Computed properties of Cd3Y2O6 (R3m)

This crystal was modelled from Mg3Ga2O6 (R3m; itself made from Zn3In2O6 by substitution) by replacing Ga by Y, then replacing Mg by Cd.

r2SCAN: meta-GGA DFT (VASP), gave the structure
G0W0@HSE06: many-body GW (VASP), at the r2SCAN geometry

Computing times, on virtual CPUs of a shared AMD EPYC server
Method | k-points | One run
r2SCAN (VASP) | 8×8×8 | 3.2 min on 16 CPUs
rMS-RPBEl (VASP) | 8×8×8 | 7.5 min on 8 CPUs
SCAN (VASP) | 8×8×8 | 16 min on 8 CPUs
HSE06 (VASP) | 4×4×4 | 39 min on 16 CPUs
G0W0@HSE06 (VASP) | 3×3×3 | 70 min on 16 CPUs
evGW0@r2SCAN (VASP) | 3×3×3 | 28 min on 16 CPUs
One run is the wall time to compute the 11-atom cell from scratch, at fixed geometry with those k-points, plus any analysis of its bands, orbitals and charges, which differs between methods.

The G0W0@HSE06 gap is rough, as its basis and k-mesh aren't fully converged.

Property | Method and value
Band gap (eV) | r2SCAN gives 1.41, G0W0@HSE06 gives 2.56
Formation energy (eV/atom) | r2SCAN gives −2.364
Volume per atom (Å³) | r2SCAN gives 16.05
Harmonic-mean electron mass (m_e) | r2SCAN gives 0.288

In r2SCAN the gap is direct; the valence edge is mainly O p; the conduction edge is mainly Cd s, O s and O p. The self-consistent evGW0@r2SCAN in the program VASP gives a band gap of 2.15 eV.

At 0 K, the machine-learned potential MACE-MPA-0 finds no imaginary vibration in a supercell of 44 atoms.

The crystal is trigonal (R3m). Its primitive cell in JSON:
{"lattice_angstrom": [[-3.6658, 0.0, 0.0], [1.8329, -3.1746, 0.0], [1.8329, 1.0582, 15.1692]], "species": ["O", "O", "O", "O", "O", "O", "Cd", "Cd", "Cd", "Y", "Y"], "fractional": [[0.827, 0.9135, 0.7405], [0.1673, 0.0836, 0.251], [0.3938, 0.1969, 0.5906], [0.6279, 0.814, 0.4419], [0.6212, 0.3106, 0.9318], [0.3752, 0.6876, 0.0629], [0.5253, 0.2627, 0.788], [0.4718, 0.7359, 0.2078], [0.2641, 0.132, 0.3961], [0.9986, 0.9993, 0.998], [0.7278, 0.8639, 0.5917]]}